Relaxed structures: Pt2PdGe

One point defect at a time was put into Pt2PdGe: Pd vacancy; Ge-on-Pd antisite; Pt vacancy (13-fold site). The perfect cell has 32 atoms. Its lattice was held, and the atoms relaxed.

Pt2PdGe (Fmmm), relaxed in r2SCAN+SOC:
{"group": "Fmmm", "cell": {"a": 7.694, "b": 7.817, "c": 8.024}, "sites": [["Ge", "8i", 0, 0, 0.246], ["Pd", "8g", 0.1893, 0, 0.5], ["Pt", "8f", 0.25, 0.25, 0.25], ["Pt", "8h", 0, 0.194, 0]]}

A neutral Pd vacancy in Pt2PdGe (Fmmm), 32-atom cell, relaxed in r2SCAN:
{"group": "Imm2", "cell": {"a": 7.802, "b": 8.037, "c": 15.41}, "sites": [["Ge", "4d", 0, 0.2403, 0.2631], ["Ge", "4d", 0, 0.2448, 0.4989], ["Ge", "4d", 0, 0.2465, 0.0023], ["Ge", "4d", 0, 0.2573, 0.7478], ["Pd", "2a", 0, 0, 0.1603], ["Pd", "2a", 0, 0, 0.6551], ["Pd", "2a", 0, 0, 0.8405], ["Pd", "2b", 0, 0.5, 0.0933], ["Pd", "2b", 0, 0.5, 0.4056], ["Pd", "2b", 0, 0.5, 0.594], ["Pd", "2b", 0, 0.5, 0.9047], ["Pt", "4c", 0.1875, 0.5, 0.2476], ["Pt", "4c", 0.1914, 0, 0.4976], ["Pt", "4c", 0.1917, 0, 0.9985], ["Pt", "4c", 0.2007, 0.5, 0.7519], ["Pt", "8e", 0.2446, 0.2488, 0.3728], ["Pt", "8e", 0.2482, 0.25, 0.6235]]}

A neutral Pd vacancy in Pt2PdGe (Fmmm), 32-atom cell, relaxed in PBEsol:
{"group": "Imm2", "cell": {"a": 7.758, "b": 7.994, "c": 15.3}, "sites": [["Ge", "4d", 0, 0.243, 0.7482], ["Ge", "4d", 0, 0.2527, 0.0011], ["Ge", "4d", 0, 0.2544, 0.4991], ["Ge", "4d", 0, 0.2621, 0.2617], ["Pd", "2a", 0, 0, 0.0947], ["Pd", "2a", 0, 0, 0.4042], ["Pd", "2a", 0, 0, 0.5962], ["Pd", "2a", 0, 0, 0.9024], ["Pd", "2b", 0, 0.5, 0.1561], ["Pd", "2b", 0, 0.5, 0.654], ["Pd", "2b", 0, 0.5, 0.8423], ["Pt", "4c", 0.1898, 0, 0.2482], ["Pt", "4c", 0.194, 0.5, 0.498], ["Pt", "4c", 0.1951, 0.5, 0.9989], ["Pt", "4c", 0.2049, 0, 0.7521], ["Pt", "8e", 0.2457, 0.2506, 0.3733], ["Pt", "8e", 0.2488, 0.2503, 0.6241]]}

A neutral Pd vacancy in Pt2PdGe (Fmmm), 32-atom cell, relaxed in r2SCAN+SOC:
{"group": "Imm2", "cell": {"a": 7.817, "b": 8.024, "c": 15.387}, "sites": [["Ge", "4d", 0, 0.2425, 0.7478], ["Ge", "4d", 0, 0.2537, 0.0023], ["Ge", "4d", 0, 0.2557, 0.4988], ["Ge", "4d", 0, 0.2599, 0.2631], ["Pd", "2a", 0, 0, 0.0936], ["Pd", "2a", 0, 0, 0.4053], ["Pd", "2a", 0, 0, 0.5942], ["Pd", "2a", 0, 0, 0.9042], ["Pd", "2b", 0, 0.5, 0.1598], ["Pd", "2b", 0, 0.5, 0.6548], ["Pd", "2b", 0, 0.5, 0.8408], ["Pt", "4c", 0.1882, 0, 0.2477], ["Pt", "4c", 0.1925, 0.5, 0.4976], ["Pt", "4c", 0.1927, 0.5, 0.9986], ["Pt", "4c", 0.2017, 0, 0.7519], ["Pt", "8e", 0.2449, 0.2511, 0.3729], ["Pt", "8e", 0.2483, 0.2501, 0.6236]]}

A neutral Ge-on-Pd antisite in Pt2PdGe (Fmmm), 32-atom cell, relaxed in r2SCAN:
32
Lattice="0 -7.8017 0 0 0 8.0365 -7.7049 3.9009 4.0183" pbc="T T T"
Pt -1.922 -5.835 2.016
Ge -0.086 -3.901 1.963
Pt -1.922 -1.967 2.016
Ge -3.674 0 2.124
Pd -5.318 -3.901 4.018
Pd -2.433 -3.901 4.018
Pt -7.694 -2.393 4.018
Pt -3.871 -1.543 4.018
Pd -6.257 0 4.018
Pd -1.417 0 4.018
Pt -3.871 1.543 4.018
Pt -7.694 2.393 4.018
Ge -3.674 0 5.912
Pt -1.922 -5.835 6.02
Ge -7.663 -3.901 5.985
Pt -1.922 -1.967 6.02
Pt -5.757 -1.87 6.045
Pt -5.757 1.87 6.045
Ge -3.872 -3.901 6.078
Ge -0.086 -3.901 6.074
Pt -3.88 -5.46 8.037
Pd -6.247 -3.901 8.037
Pd -1.518 -3.901 8.037
Pt -3.88 -2.342 8.037
Pt -7.695 -1.465 8.037
Ge -5.511 0 8.037
Pd -2.403 0 8.037
Pt -7.695 1.465 8.037
Ge -3.872 -3.901 9.995
Pt -5.757 -1.87 10.028
Pt -5.757 1.87 10.028
Ge -7.663 -3.901 10.088

A neutral Ge-on-Pd antisite in Pt2PdGe (Fmmm), 32-atom cell, relaxed in PBEsol:
32
Lattice="0 -7.7576 0 0 0 7.9944 -7.65 3.8788 3.9972" pbc="T T T"
Ge -0.075 -3.879 1.949
Pt -1.907 -5.8 2.005
Pt -1.907 -1.957 2.005
Ge -3.662 0 2.104
Pd -5.308 -3.879 3.997
Pd -2.388 -3.879 3.997
Pt -7.641 -2.355 3.997
Pt -3.84 -1.555 3.997
Pd -6.176 0 3.997
Pd -1.439 0 3.997
Pt -3.84 1.555 3.997
Pt -7.641 2.355 3.997
Ge -3.662 0 5.891
Pt -1.907 -5.8 5.989
Ge -7.613 -3.879 5.959
Ge -3.846 -3.879 6.041
Ge -0.075 -3.879 6.045
Pt -1.907 -1.957 5.989
Pt -5.719 -1.873 6.005
Pt -5.719 1.873 6.005
Pt -3.852 -5.45 7.994
Pd -6.181 -3.879 7.994
Pd -1.526 -3.879 7.994
Pt -3.852 -2.307 7.994
Pt -7.644 -1.48 7.994
Ge -5.481 0 7.994
Pd -2.349 0 7.994
Pt -7.644 1.48 7.994
Ge -3.846 -3.879 9.948
Ge -7.613 -3.879 10.029
Pt -5.719 -1.873 9.983
Pt -5.719 1.873 9.983

A neutral Ge-on-Pd antisite in Pt2PdGe (Fmmm), 32-atom cell, relaxed in r2SCAN+SOC:
32
Lattice="0 -7.8165 0 0 0 8.0243 -7.6935 3.9083 4.0121" pbc="T T T"
Pt -1.918 -5.846 2.012
Ge -0.086 -3.908 1.961
Pt -1.918 -1.971 2.012
Ge -3.67 0 2.123
Pd -5.314 -3.908 4.012
Pd -2.424 -3.908 4.012
Pt -7.681 -2.388 4.012
Pt -3.863 -1.552 4.012
Pd -6.24 0 4.012
Pd -1.419 0 4.012
Pt -3.863 1.552 4.012
Pt -7.681 2.388 4.012
Ge -3.67 0 5.901
Pt -1.918 -5.846 6.013
Ge -7.653 -3.908 5.973
Pt -1.918 -1.971 6.013
Pt -5.748 -1.873 6.036
Pt -5.748 1.873 6.036
Ge -3.869 -3.908 6.072
Ge -0.086 -3.908 6.063
Pt -3.874 -5.479 8.024
Pd -6.235 -3.908 8.024
Pd -1.526 -3.908 8.024
Pt -3.874 -2.337 8.024
Pt -7.685 -1.472 8.024
Ge -5.511 0 8.024
Pd -2.39 0 8.024
Pt -7.685 1.472 8.024
Ge -3.869 -3.908 9.976
Pt -5.748 -1.873 10.013
Pt -5.748 1.873 10.013
Ge -7.653 -3.908 10.075

A neutral Pt vacancy (13-fold site) in Pt2PdGe (Fmmm), 32-atom cell, relaxed in r2SCAN:
{"group": "Imm2", "cell": {"a": 8.037, "b": 15.41, "c": 7.802}, "sites": [["Ge", "4c", 0.2321, 0, 0.5276], ["Ge", "4c", 0.2482, 0.5, 0.4989], ["Ge", "8e", 0.247, 0.2526, 0.0003], ["Pd", "4d", 0, 0.0927, 0.9969], ["Pd", "4d", 0, 0.1521, 0.502], ["Pd", "4d", 0, 0.3427, 0.4972], ["Pd", "4d", 0, 0.4076, 0.9946], ["Pt", "2a", 0, 0, 0.319], ["Pt", "2b", 0, 0.5, 0.3056], ["Pt", "2b", 0, 0.5, 0.6894], ["Pt", "4d", 0, 0.2482, 0.8057], ["Pt", "4d", 0, 0.2503, 0.1891], ["Pt", "8e", 0.2484, 0.1217, 0.7455], ["Pt", "8e", 0.2492, 0.125, 0.2457]]}

A neutral Pt vacancy (13-fold site) in Pt2PdGe (Fmmm), 32-atom cell, relaxed in PBEsol:
{"group": "Imm2", "cell": {"a": 7.994, "b": 15.3, "c": 7.758}, "sites": [["Ge", "4c", 0.2316, 0, 0.4747], ["Ge", "4c", 0.249, 0.5, 0.5022], ["Ge", "8e", 0.2479, 0.2522, 0.0004], ["Pd", "4d", 0, 0.0944, 0.0031], ["Pd", "4d", 0, 0.1502, 0.4972], ["Pd", "4d", 0, 0.3447, 0.502], ["Pd", "4d", 0, 0.4061, 0.0041], ["Pt", "2a", 0, 0, 0.6879], ["Pt", "2b", 0, 0.5, 0.3078], ["Pt", "2b", 0, 0.5, 0.6969], ["Pt", "4d", 0, 0.2487, 0.1972], ["Pt", "4d", 0, 0.2499, 0.8078], ["Pt", "8e", 0.2488, 0.1225, 0.2533], ["Pt", "8e", 0.2493, 0.1245, 0.7529]]}

A neutral Pt vacancy (13-fold site) in Pt2PdGe (Fmmm), 32-atom cell, relaxed in r2SCAN+SOC:
{"group": "Imm2", "cell": {"a": 8.024, "b": 15.387, "c": 7.817}, "sites": [["Ge", "4c", 0.2314, 0, 0.528], ["Ge", "4c", 0.2478, 0.5, 0.4987], ["Ge", "8e", 0.2468, 0.2526, 0.0002], ["Pd", "4d", 0, 0.093, 0.9964], ["Pd", "4d", 0, 0.1517, 0.5022], ["Pd", "4d", 0, 0.343, 0.4972], ["Pd", "4d", 0, 0.4073, 0.9947], ["Pt", "2a", 0, 0, 0.3176], ["Pt", "2b", 0, 0.5, 0.305], ["Pt", "2b", 0, 0.5, 0.6903], ["Pt", "4d", 0, 0.2483, 0.8049], ["Pt", "4d", 0, 0.25, 0.19], ["Pt", "8e", 0.2487, 0.1221, 0.7457], ["Pt", "8e", 0.2491, 0.1248, 0.2458]]}
